Relaxed structures: Ba2CuO3

In Ba2CuO3, one Cu atom in 5 was replaced by Co or Ge. All runs used one cell of 30 atoms, in which the atoms and the lattice relaxed.

Co substituting for Cu in Ba2CuO3 (Immm), 1 in 5, spin-polarized, relaxed in r2SCAN:
{"group": "C2/m", "cell": {"a": 12.106, "b": 12.939, "c": 8.66, "beta": 130.41}, "sites": [["Ba", "4g", 0, 0.3552, 0], ["Ba", "8j", 0.1021, 0.1461, 0.4023], ["Ba", "8j", 0.1992, 0.3551, 0.7998], ["Co", "2a", 0, 0, 0], ["Cu", "4i", 0.0899, 0.5, 0.3852], ["Cu", "4i", 0.1939, 0, 0.7917], ["O", "2c", 0, 0, 0.5], ["O", "4g", 0, 0.1472, 0], ["O", "4i", 0.1215, 0.5, 0.9329], ["O", "4i", 0.1689, 0, 0.2546], ["O", "8j", 0.0985, 0.3549, 0.3977], ["O", "8j", 0.1942, 0.1487, 0.7924]]}

Co substituting for Cu in Ba2CuO3 (Immm), 1 in 5, spin-polarized, relaxed in PBEsol:
{"group": "C2/m", "cell": {"a": 12.013, "b": 12.824, "c": 8.584, "beta": 130.81}, "sites": [["Ba", "4g", 0, 0.3548, 0], ["Ba", "8j", 0.1006, 0.1462, 0.4001], ["Ba", "8j", 0.2008, 0.3547, 0.8013], ["Co", "2a", 0, 0, 0], ["Cu", "4i", 0.0891, 0.5, 0.3849], ["Cu", "4i", 0.195, 0, 0.7931], ["O", "2c", 0, 0, 0.5], ["O", "4g", 0, 0.1501, 0], ["O", "4i", 0.1175, 0.5, 0.9259], ["O", "4i", 0.1696, 0, 0.2546], ["O", "8j", 0.0991, 0.3541, 0.3993], ["O", "8j", 0.1957, 0.1494, 0.7937]]}

Ge substituting for Cu in Ba2CuO3 (Immm), 1 in 5, relaxed in r2SCAN:
{"group": "C2/m", "cell": {"a": 12.075, "b": 12.916, "c": 8.646, "beta": 128.79}, "sites": [["Ba", "4g", 0, 0.3577, 0], ["Ba", "8j", 0.1075, 0.1474, 0.4135], ["Ba", "8j", 0.1912, 0.3549, 0.7971], ["Cu", "4i", 0.0945, 0.5, 0.391], ["Cu", "4i", 0.1873, 0, 0.7894], ["Ge", "2a", 0, 0, 0], ["O", "2c", 0, 0, 0.5], ["O", "4g", 0, 0.144, 0], ["O", "4i", 0.1253, 0.5, 0.9438], ["O", "4i", 0.1652, 0, 0.2458], ["O", "8j", 0.101, 0.355, 0.4007], ["O", "8j", 0.1857, 0.1514, 0.7895]]}

Ge substituting for Cu in Ba2CuO3 (Immm), 1 in 5, relaxed in PBEsol:
{"group": "C2/m", "cell": {"a": 11.955, "b": 12.801, "c": 8.557, "beta": 128.85}, "sites": [["Ba", "4g", 0, 0.3573, 0], ["Ba", "8j", 0.1075, 0.1473, 0.4135], ["Ba", "8j", 0.1913, 0.3545, 0.7968], ["Cu", "4i", 0.0934, 0.5, 0.3901], ["Cu", "4i", 0.1876, 0, 0.7916], ["Ge", "2a", 0, 0, 0], ["O", "2c", 0, 0, 0.5], ["O", "4g", 0, 0.146, 0], ["O", "4i", 0.1225, 0.5, 0.9397], ["O", "4i", 0.1683, 0, 0.2504], ["O", "8j", 0.1008, 0.354, 0.4008], ["O", "8j", 0.1862, 0.1516, 0.7914]]}
